Monoclinic Pb2HgSn3S6 from first principles

Pb2HgSn3S6 was built from Pb2CdSn3S6 (C2/m; itself made from PbSnS2 by substitution) by replacing Cd by Hg.

We optimised the atoms and lattice with plane-wave PBEsol in our DFT code, keeping the symmetry. For comparison we relaxed it with the hybrid HSE06 (our DFT code) and the machine-learned potential SevenNet-l3i5.

Computing times, on virtual CPUs of a shared AMD EPYC server
Method | k-points | One run
PBEsol (our DFT code) | 6×3×6 | 68 s on 1 CPU
HSEsol (our DFT code) | 4×2×4 | 58 s on 2 CPUs
HSE06 (our DFT code) | 4×2×4 | 46 s on 2 CPUs
SevenNet-l3i5 | n/a | under 1 s on 1 CPU
One run is the wall time to compute the 12-atom cell from scratch, at fixed geometry with those k-points, plus any analysis of its bands, orbitals and charges, which differs between methods. Semilocal runs correct the energies, forces and stresses of HSEsol (our DFT code) and HSE06 (our DFT code) for a coarse k-mesh, and a single run's time leaves them out.

Spin-orbit coupling is left out of the properties listed below, though the crystal holds Hg and Pb. The formation energy's elemental references include the S8 molecule. The HSE06 k-mesh is coarse, which can put its gap about 0.05 eV off.

{"space_group": "C2/m (No. 12)", "abc_angstrom": [17.691, 4.13, 8.291], "angles": [90, 105.81, 90], "sites": [["S", "4i", 0.5088, 0, 0.242], ["S", "4i", 0.167, 0, 0.0956], ["S", "4i", 0.1453, 0, 0.5736], ["Hg", "2c", 0, 0, 0.5], ["Sn", "4i", 0.6621, 0, 0.3358], ["Sn", "2a", 0, 0, 0], ["Pb", "4i", 0.3379, 0, 0.1676]]}

Property | PBEsol | HSE06 | SevenNet-l3i5
Band gap (eV) | 0.14 | 0.82 | n/a
Formation energy (eV/atom) | −0.431 | −0.390 | −0.396
Volume per atom (Å³) | 24.29 | 25.95 | 26.93
Bulk modulus (GPa) | 47 | n/a | 21
Harmonic-mean electron mass (m_e) | n/a | 0.196 | n/a

Local-orbital optB88-vdW in the program CP2K disagrees on the formation energy, giving −0.562 eV/atom. r2SCAN in our DFT code has no result, as its relaxation didn't settle in 14 steps. r2SCAN in the program VASP has no result, as its relaxation didn't settle in 14 steps.

At 0 K, PBEsol finds a vibration that is very soft or unstable.